Relaxed structures: Zr3TiO8

In Zr3TiO8, every Ti atom was replaced by Si, Ge, Nb or Hf. Each began in the structure of Zr3TiO8, and the atoms and the lattice relaxed within its symmetry.

Zr3TiO8 (R-3m), unstable to distortion according to a learned potential, relaxed in PBEsol (VASP):
{"group": "R-3m", "cell": {"a": 3.554, "c": 34.283}, "sites": [["O", "6c", 0, 0, 0.0648], ["O", "6c", 0, 0, 0.184], ["O", "6c", 0, 0, 0.3116], ["O", "6c", 0, 0, 0.4414], ["Ti", "3b", 0, 0, 0.5], ["Zr", "3a", 0, 0, 0], ["Zr", "6c", 0, 0, 0.2468]]}

Zr3HfO8 (R-3m), unstable to distortion according to a learned potential, relaxed in PBEsol (VASP):
{"group": "R-3m", "cell": {"a": 3.575, "c": 35.026}, "sites": [["Hf", "3b", 0, 0, 0.5], ["O", "6c", 0, 0, 0.0628], ["O", "6c", 0, 0, 0.1869], ["O", "6c", 0, 0, 0.3123], ["O", "6c", 0, 0, 0.4382], ["Zr", "3a", 0, 0, 0], ["Zr", "6c", 0, 0, 0.2495]]}

Zr3SiO8 (R-3m), held on the lattice of Zr3TiO8, relaxed in PBEsol (VASP):
{"group": "R-3m", "cell": {"a": 3.554, "c": 34.283}, "sites": [["O", "6c", 0, 0, 0.0677], ["O", "6c", 0, 0, 0.1815], ["O", "6c", 0, 0, 0.3108], ["O", "6c", 0, 0, 0.4476], ["Si", "3b", 0, 0, 0.5], ["Zr", "3a", 0, 0, 0], ["Zr", "6c", 0, 0, 0.2431]]}
